Relaxed structures: Sc2Se

In Sc2Se, every Se atom was replaced by S or Te. Each began in the structure of Sc2Se, and the atoms and the lattice relaxed within its symmetry.

Sc2Se (P63/mmc), relaxed in r2SCAN+rVV10 (VASP):
{"group": "P6_3/mmc", "cell": {"a": 3.583, "c": 12.277}, "sites": [["Sc", "4f", "1/3", "2/3", 0.1044], ["Se", "2b", 0, 0, 0.25]]}

Sc2Se (P63/mmc), relaxed in rMS-RPBEl (VASP):
{"group": "P6_3/mmc", "cell": {"a": 3.62, "c": 12.391}, "sites": [["Sc", "4f", "1/3", "2/3", 0.1045], ["Se", "2b", 0, 0, 0.25]]}

Sc2S (P63/mmc), relaxed in r2SCAN+rVV10 (VASP):
{"group": "P6_3/mmc", "cell": {"a": 3.482, "c": 11.93}, "sites": [["S", "2b", 0, 0, 0.25], ["Sc", "4f", "1/3", "2/3", 0.1085]]}

Sc2S (P63/mmc), relaxed in rMS-RPBEl (VASP):
{"group": "P6_3/mmc", "cell": {"a": 3.513, "c": 12.05}, "sites": [["S", "2b", 0, 0, 0.25], ["Sc", "4f", "1/3", "2/3", 0.1077]]}

Sc2Te (P63/mmc), relaxed in PBEsol (our DFT code):
{"group": "P6_3/mmc", "cell": {"a": 3.682, "c": 12.835}, "sites": [["Sc", "4f", "1/3", "2/3", 0.0976], ["Te", "2b", 0, 0, 0.25]]}

Sc2Te (P63/mmc), relaxed in r2SCAN+rVV10 (VASP):
{"group": "P6_3/mmc", "cell": {"a": 3.753, "c": 12.885}, "sites": [["Sc", "4f", "1/3", "2/3", 0.0982], ["Te", "2b", 0, 0, 0.25]]}

Sc2Te (P63/mmc), relaxed in rMS-RPBEl (VASP):
{"group": "P6_3/mmc", "cell": {"a": 3.756, "c": 13.068}, "sites": [["Sc", "4f", "1/3", "2/3", 0.0979], ["Te", "2b", 0, 0, 0.25]]}

Sc2S (P63/mmc), held on the lattice of Sc2Se, relaxed in r2SCAN (our DFT code):
{"group": "P6_3/mmc", "cell": {"a": 3.593, "c": 12.277}, "sites": [["S", "2b", 0, 0, 0.25], ["Sc", "4f", "1/3", "2/3", 0.1105]]}

Sc2S (P63/mmc), held on the lattice of Sc2Se, relaxed in PBEsol (our DFT code):
{"group": "P6_3/mmc", "cell": {"a": 3.526, "c": 12.21}, "sites": [["S", "2b", 0, 0, 0.25], ["Sc", "4f", "1/3", "2/3", 0.111]]}

Sc2S (P63/mmc), held on the lattice of Sc2Se, relaxed in r2SCAN+rVV10 (VASP):
{"group": "P6_3/mmc", "cell": {"a": 3.583, "c": 12.277}, "sites": [["S", "2b", 0, 0, 0.25], ["Sc", "4f", "1/3", "2/3", 0.1101]]}

Sc2S (P63/mmc), held on the lattice of Sc2Se, relaxed in rMS-RPBEl (VASP):
{"group": "P6_3/mmc", "cell": {"a": 3.62, "c": 12.391}, "sites": [["S", "2b", 0, 0, 0.25], ["Sc", "4f", "1/3", "2/3", 0.1101]]}
